Orthorhombic YCuSnS3 from first principles

The starting structure is a calculated one from the Alexandria database (agm002182284).

The geometry is from r2SCAN (VASP, 500 eV cutoff) under symmetry constraints. Single-point runs followed with the hybrid HSE06 (VASP). Values from PBEsol (GPAW) and the machine-learned potential MACE-MPA-0 follow a separate relaxation.

Computing times, on virtual CPUs of a shared Intel Xeon server
Method | k-points | One run
r2SCAN (VASP) | 3×7×7 | not given
PBEsol (GPAW) | 3×7×7 | 2.9 min on 4 CPUs
LAK (VASP) | 3×7×7 | not given
HSE06 (VASP) | 2×4×4 | not given
MACE-MPA-0 | n/a | under 1 s on 1 CPU
One run is the wall time to compute the 12-atom cell from scratch, at fixed geometry with those k-points, plus any analysis of its bands, orbitals and charges, which differs between methods.

The formation energy's elemental references include the S8 molecule. Optical values are for the mean permittivity over polarisations, from direct transitions, broadened by 0.1 eV or more, and lack excitons, local fields and phonons. They have a k-mesh of their own (4×10×10), which can leave them a few per cent off. For HSE06 they come from the transitions of r2SCAN, all moved by the difference between the direct gaps, which can jump by a few tenths of an eV where that gap changes its k-point or its bands. The onset of absorption is not the band gap. In tests on known crystals, it was typically 23% too low in PBEsol and 8% too low in r2SCAN, but 9% too high with the hybrid HSE06. In tests on transparent crystals, the index at 589 nm was typically 11% too high in PBEsol and 6% too high in r2SCAN, and 3 or 4% off with the hybrid HSE06. In tests on known crystals, the index and extinction at 193 nm were typically 0.1 off, and at times 0.6. A method whose gap is too narrow can find absorption in a crystal that is really transparent at that wavelength.

The crystal is orthorhombic, Ama2 (No. 40), with a = 10.283 Å, b = 12.854 Å, c = 3.998 Å. Its sites are S 4b (1/4, 0.4233, 0.493), 8c (0.0693, 0.1347, 0.505); Cu 4b (1/4, 0.0263, 0.474); Y 4a (0, 0, 0.003); Sn 4b (1/4, 0.2436, 0.840). Sn has 3 S at 2.68 to 2.70 Å.

At 0 K, MACE-MPA-0 finds a vibration that is very soft or unstable. Local-orbital PBEsol in the program SIESTA relaxes the crystal into a higher symmetry, or very nearly so.

Band gap (eV): r2SCAN gives 1.56, HSE06 gives 2.10, PBEsol gives 1.22
Formation energy (eV/atom): r2SCAN gives −1.224, PBEsol gives −1.122, MACE-MPA-0 gives −1.053
Volume per atom (Å³): r2SCAN gives 22.02, PBEsol gives 20.66, MACE-MPA-0 gives 22.30
Onset of strong absorption (10 per μm), in eV: r2SCAN gives 2.65, HSE06 gives 3.12, PBEsol gives 2.25
Reflectance at 589 nm (%): r2SCAN gives 29.8, HSE06 gives 25.9, PBEsol gives 38.1
Refractive index at 589 nm: r2SCAN gives 3.40, HSE06 gives 3.07, PBEsol gives 4.21
Extinction coefficient at 193 nm: r2SCAN gives 2.01, HSE06 gives 1.93, PBEsol gives 2.08

In r2SCAN the gap is indirect; the valence edge is mainly Cu d and S p.